Relaxed structures: Ge5SiN8

One point defect at a time was put into Ge5SiN8: N vacancy (next to 3 Ge); Ge vacancy (site 1 of 2); Si interstitial. The perfect cell has 28 atoms. Its lattice was held, and the atoms relaxed.

Ge5SiN8 (I-4), relaxed in PBE (VASP):
{"group": "I-4", "cell": {"a": 6.83, "c": 6.768}, "sites": [["Ge", "2d", 0, 0.5, 0.75], ["Ge", "8g", 0.1298, 0.7504, 0.1276], ["N", "8g", 0.026, 0.2793, 0.9057], ["N", "8g", 0.0262, 0.2118, 0.3528], ["Si", "2b", 0, 0, 0.5]]}

A neutral N vacancy (next to 3 Ge) in Ge5SiN8 (I-4), 28-atom cell, spin-polarized, relaxed in PBE (VASP):
27
Lattice="0 0 6.7675 -6.8304 0 0 0 -6.8304 0" pbc="T T T"
N -6.662 -4.826 0.648
Ge -5.142 -5.897 0.856
Ge -1.642 -1.007 0.923
N -3.589 -4.864 0.991
N -3.266 -1.973 0.983
Ge -0.09 -3.253 1.652
N -5.449 -0.221 2.316
N -1.434 -6.661 2.382
Ge -2.526 -5.144 2.51
Ge -4.307 -1.709 2.518
N -5.359 -3.216 2.7
N -1.517 -3.631 2.79
Si -0.009 -0.009 3.392
N -3.603 -5.349 4.004
N -3.227 -1.491 4.015
Ge -5.136 -4.307 4.204
Ge -1.708 -2.526 4.259
N -6.653 -5.398 4.387
N -0.164 -1.466 4.369
Ge -3.399 -0.007 5.105
N -4.799 -3.242 5.7
N -1.909 -3.556 5.83
Ge -0.871 -5.143 5.925
Ge -5.938 -1.727 5.951
N -4.928 -0.146 6.129
N -1.877 -6.696 6.186
Si -3.413 -3.424 6.764

A neutral Ge vacancy (site 1 of 2) in Ge5SiN8 (I-4), 28-atom cell, spin-polarized, relaxed in PBE (VASP):
27
Lattice="0 0 6.7675 -6.8304 0 0 0 -6.8304 0" pbc="T T T"
N -6.706 -4.968 0.712
N -0.126 -1.824 0.692
Ge -5.131 -5.962 0.871
N -3.55 -4.927 0.932
N -3.372 -1.967 0.927
Ge -0.026 -3.366 1.676
N -5.428 -0.215 2.371
N -1.464 -6.65 2.492
Ge -2.509 -5.152 2.503
Ge -4.304 -1.727 2.473
N -1.581 -3.535 2.69
N -5.383 -3.214 2.785
Si -0.016 -6.807 3.421
N -3.631 -5.329 3.966
N -3.209 -1.461 3.965
Ge -5.116 -4.297 4.23
Ge -1.711 -2.51 4.243
N -6.584 -5.393 4.444
N -0.202 -1.413 4.443
Ge -3.368 -6.804 5.063
N -4.829 -3.251 5.721
N -1.912 -3.554 5.804
Ge -0.893 -5.149 5.913
Ge -5.928 -1.735 5.948
N -1.835 -6.714 6.06
N -4.857 -0.229 6.163
Si -3.419 -3.418 6.757

A neutral Si interstitial in Ge5SiN8 (I-4), 28-atom cell, relaxed in PBE (VASP):
29
Lattice="0 0 6.7675 -6.8304 0 0 0 -6.8304 0" pbc="T T T"
Ge -1.957 -0.852 0.482
Ge -4.868 -6.061 0.818
N -3.571 -4.817 0.922
N -3.238 -2.088 0.92
N -0.198 -1.463 0.952
N -6.618 -5.584 1.059
Ge -0.047 -3.316 1.629
N -1.911 -6.72 2.024
Si -0.109 -0.045 2.187
N -5.109 -0.249 2.34
Ge -2.595 -5.078 2.451
Ge -4.192 -1.797 2.479
N -5.366 -3.208 2.703
N -1.44 -3.681 2.791
N -3.661 -5.239 3.942
N -3.169 -1.61 3.983
Ge -5.164 -4.231 4.216
Ge -1.665 -2.628 4.277
Si -0.461 -6.708 4.458
N -0.124 -1.605 4.672
Ge -3.45 -6.823 4.821
N -6.576 -5.192 4.875
N -1.809 -6.608 5.7
N -2.028 -3.615 5.755
N -4.867 -3.249 5.782
Ge -5.851 -1.737 6.113
N -4.775 -0.24 6.057
Ge -0.543 -4.558 6.415
Si -3.432 -3.453 6.692
